Relaxed structures: W2O3I4

In W2O3I4, one I atom in 16 (site 3 of 3) was replaced by Cl, Se or Te. All runs used one cell of 36 atoms, in which the atoms and the lattice relaxed.

W2O3I4 (P-1), relaxed in r2SCAN+rVV10:
{"group": "P-1", "cell": {"a": 7.494, "b": 8.386, "c": 9.363, "alpha": 115.37, "beta": 90.01, "gamma": 116.52}, "sites": [["I", "2i", 0.0823, 0.1647, 0.2714], ["I", "2i", 0.101, 0.6982, 0.3312], ["I", "2i", 0.4027, 0.3019, 0.6688], ["I", "2i", 0.4335, 0.867, 0.7791], ["O", "2i", 0.0931, 0.754, 0.001], ["O", "2i", 0.2654, 0.5306, 0.9996], ["O", "2i", 0.3395, 0.246, 0.9991], ["W", "1c", 0, 0.5, 0], ["W", "1e", 0.5, 0.5, 0], ["W", "2i", 0.2048, 0.9999, 0]]}

W2O3I4 (P-1), relaxed in rVV10:
{"group": "P-1", "cell": {"a": 7.591, "b": 8.495, "c": 9.439, "alpha": 116.24, "beta": 90.0, "gamma": 116.52}, "sites": [["I", "2i", 0.0872, 0.1744, 0.277], ["I", "2i", 0.1053, 0.7058, 0.3369], ["I", "2i", 0.3996, 0.2942, 0.6629], ["I", "2i", 0.4297, 0.8594, 0.7735], ["O", "2i", 0.095, 0.7547, 0.0017], ["O", "2i", 0.2645, 0.529, 0.9995], ["O", "2i", 0.3401, 0.2452, 0.9983], ["W", "1c", 0, 0.5, 0], ["W", "1e", 0.5, 0.5, 0], ["W", "2i", 0.2055, 0.0001, 0]]}

Se substituting for I (site 3 of 3) in W2O3I4 (P-1), 1 in 16, spin-polarized, relaxed in r2SCAN+rVV10 (doubtful: the cells may differ in a second way, such as a distortion that only some of them made, so their differences needn't come from the stated change):
36
Lattice="7.4794 -3.7363 0.6014 3.7353 3.7653 8.5044 -3.7472 -7.4542 7.856" pbc="T T T"
W 3.751 -1.88 0.318
I 7.307 -3.739 2.414
I 3.489 -1.856 3.006
I 0.232 -5.597 5.451
I 0.234 -1.718 5.471
I 3.912 -7.438 6.244
Se 7.669 -1.845 6.272
I 3.933 0.025 6.288
I 3.874 -3.706 6.686
O -1.904 -5.331 8.009
O -0.237 -7.453 8.123
W -0.007 -5.582 8.156
O 0.227 -3.712 8.163
O 1.891 -9.063 8.315
O 1.886 -5.834 8.33
O 1.904 -1.584 8.353
W 3.733 -8.981 8.463
W 3.731 -5.922 8.483
W 3.73 -1.512 8.52
W 3.736 1.56 8.522
O 5.571 -5.841 8.639
W 7.493 -1.84 8.566
O 5.57 -1.582 8.626
O 5.565 1.638 8.668
W 7.459 -5.566 8.798
O 7.24 -3.718 8.751
O 7.714 0.037 8.787
O 9.387 -2.102 8.913
I 3.604 -3.722 10.309
I 3.543 -7.474 10.702
I 3.541 0.028 10.74
I -0.263 -5.577 10.863
I 7.279 -5.644 11.497
I 7.281 -1.834 11.486
I 3.935 -5.623 13.948
I 0.146 -3.689 14.557

Te substituting for I (site 3 of 3) in W2O3I4 (P-1), 1 in 16, spin-polarized, relaxed in r2SCAN+rVV10:
36
Lattice="7.5088 -3.7474 0.016 3.0916 3.7323 8.1987 -4.4066 -7.4896 8.1963" pbc="T T T"
W 3.762 -1.888 0.034
I 7.508 -3.735 2.257
I 3.748 -1.793 2.745
I -0.652 -5.602 5.46
Te 6.854 -1.86 5.514
I -0.63 -1.79 5.484
I 3.107 -3.739 5.976
I 3.104 -7.498 6.388
I 3.087 -0.015 6.406
W 6.847 -1.881 8.058
W 3.102 -9.7 8.212
O 1.254 -9.616 8.223
O -0.42 -7.49 8.174
O -2.556 -5.877 8.187
W -0.655 -5.62 8.188
W 6.845 -5.61 8.237
O 1.248 -5.367 8.199
O 4.948 -5.372 8.215
W 3.097 -5.288 8.203
O -0.89 -3.751 8.18
O 7.081 -3.766 8.206
W 3.093 -2.228 8.23
O 1.253 -2.139 8.223
O 4.932 -2.139 8.192
O 8.762 -1.629 8.213
O 6.616 0.002 8.214
O 4.933 2.115 8.216
W 3.095 2.195 8.227
I 3.104 -7.494 10.019
I 3.095 -0.01 10.039
I 3.116 -3.768 10.447
I 6.864 -5.664 10.944
I -0.65 -5.627 10.9
I 6.828 -1.894 10.942
I 2.408 -5.758 13.684
I -1.34 -3.781 14.174

Te substituting for I (site 3 of 3) in W2O3I4 (P-1), 1 in 16, spin-polarized, relaxed in rVV10:
36
Lattice="7.6038 -3.7967 -0.0644 3.0428 3.7809 8.1481 -4.5511 -7.5898 8.2276" pbc="T T T"
W 3.811 -1.911 -0.003
I 7.642 -3.785 2.217
I 3.815 -1.815 2.752
I -0.767 -5.676 5.409
Te 6.833 -1.868 5.375
I -0.744 -1.836 5.432
I 3.024 -3.791 5.881
I 3.029 -7.6 6.293
I 3.012 -0.016 6.311
W 6.844 -1.906 7.971
W 6.842 -5.687 8.144
O 4.924 -5.458 8.133
W 3.046 -5.362 8.149
O 7.068 -3.814 8.105
O 4.902 -2.159 8.109
O 8.786 -1.663 8.104
O 6.623 -0.003 8.128
O 4.911 2.132 8.14
W 3.056 -9.828 8.159
O 1.179 -9.736 8.201
O -0.522 -7.589 8.174
O -2.68 -5.95 8.19
W -0.752 -5.696 8.182
O 1.18 -5.446 8.176
O -0.979 -3.802 8.177
W 3.044 -2.255 8.179
O 1.18 -2.157 8.201
W 3.045 2.219 8.177
I 3.082 -7.595 10.009
I 3.074 -0.01 10.031
I 3.115 -3.819 10.438
I -0.73 -5.7 10.942
I 6.883 -5.731 10.892
I 6.839 -1.927 10.901
I 2.239 -5.822 13.591
I -1.58 -3.834 14.112
